Relaxed structures: BaAu5

In BaAu5, one Ba atom in 6 was replaced by Ca, Sr or La. All runs used one cell of 36 atoms, in which the atoms and the lattice relaxed.

Ca substituting for Ba in BaAu5 (P6/mmm), 1 in 6, relaxed in r2SCAN (VASP) (doubtful: the k-mesh, or the interpolation on it, may be too coarse):
{"group": "P6/mmm", "cell": {"a": 10.07, "c": 9.025}, "sites": [["Au", "6i", 0, 0.5, 0.2437], ["Au", "6j", 0, 0.319, 0], ["Au", "6k", 0, 0.3346, 0.5], ["Au", "12o", 0.1667, 0.3334, 0.2521], ["Ba", "1b", 0, 0, 0.5], ["Ba", "2c", "1/3", "2/3", 0], ["Ba", "2d", "1/3", "2/3", 0.5], ["Ca", "1a", 0, 0, 0]]}

Ca substituting for Ba in BaAu5 (P6/mmm), 1 in 6, relaxed in PBEsol (VASP) (doubtful: the k-mesh, or the interpolation on it, may be too coarse):
{"group": "P6/mmm", "cell": {"a": 9.88, "c": 9.006}, "sites": [["Au", "6i", 0, 0.5, 0.2444], ["Au", "6j", 0, 0.3216, 0], ["Au", "6k", 0, 0.3359, 0.5], ["Au", "12o", 0.166, 0.332, 0.252], ["Ba", "1b", 0, 0, 0.5], ["Ba", "2c", "1/3", "2/3", 0], ["Ba", "2d", "1/3", "2/3", 0.5], ["Ca", "1a", 0, 0, 0]]}

Sr substituting for Ba in BaAu5 (P6/mmm), 1 in 6, relaxed in r2SCAN (VASP) (doubtful: the k-mesh, or the interpolation on it, may be too coarse):
{"group": "P6/mmm", "cell": {"a": 10.122, "c": 8.984}, "sites": [["Au", "6i", 0, 0.5, 0.2473], ["Au", "6j", 0, 0.3281, 0], ["Au", "6k", 0, 0.3348, 0.5], ["Au", "12o", 0.1655, 0.3311, 0.2507], ["Ba", "1b", 0, 0, 0.5], ["Ba", "2c", "1/3", "2/3", 0], ["Ba", "2d", "1/3", "2/3", 0.5], ["Sr", "1a", 0, 0, 0]]}

Sr substituting for Ba in BaAu5 (P6/mmm), 1 in 6, relaxed in PBEsol (VASP) (doubtful: the k-mesh, or the interpolation on it, may be too coarse):
{"group": "P6/mmm", "cell": {"a": 9.925, "c": 8.976}, "sites": [["Au", "6i", 0, 0.5, 0.2475], ["Au", "6j", 0, 0.3287, 0], ["Au", "6k", 0, 0.3349, 0.5], ["Au", "12o", 0.1658, 0.3315, 0.2507], ["Ba", "1b", 0, 0, 0.5], ["Ba", "2c", "1/3", "2/3", 0], ["Ba", "2d", "1/3", "2/3", 0.5], ["Sr", "1a", 0, 0, 0]]}

La substituting for Ba in BaAu5 (P6/mmm), 1 in 6, relaxed in r2SCAN (VASP) (doubtful: the k-mesh, or the interpolation on it, may be too coarse):
{"group": "P6/mmm", "cell": {"a": 10.102, "c": 8.999}, "sites": [["Au", "6i", 0, 0.5, 0.2452], ["Au", "6j", 0, 0.3256, 0], ["Au", "6k", 0, 0.337, 0.5], ["Au", "12o", 0.1637, 0.3275, 0.2515], ["Ba", "1b", 0, 0, 0.5], ["Ba", "2c", "1/3", "2/3", 0], ["Ba", "2d", "1/3", "2/3", 0.5], ["La", "1a", 0, 0, 0]]}

La substituting for Ba in BaAu5 (P6/mmm), 1 in 6, relaxed in PBEsol (VASP) (doubtful: the k-mesh, or the interpolation on it, may be too coarse):
{"group": "P6/mmm", "cell": {"a": 9.911, "c": 8.985}, "sites": [["Au", "6i", 0, 0.5, 0.2455], ["Au", "6j", 0, 0.3256, 0], ["Au", "6k", 0, 0.3366, 0.5], ["Au", "12o", 0.1646, 0.3291, 0.2516], ["Ba", "1b", 0, 0, 0.5], ["Ba", "2c", "1/3", "2/3", 0], ["Ba", "2d", "1/3", "2/3", 0.5], ["La", "1a", 0, 0, 0]]}
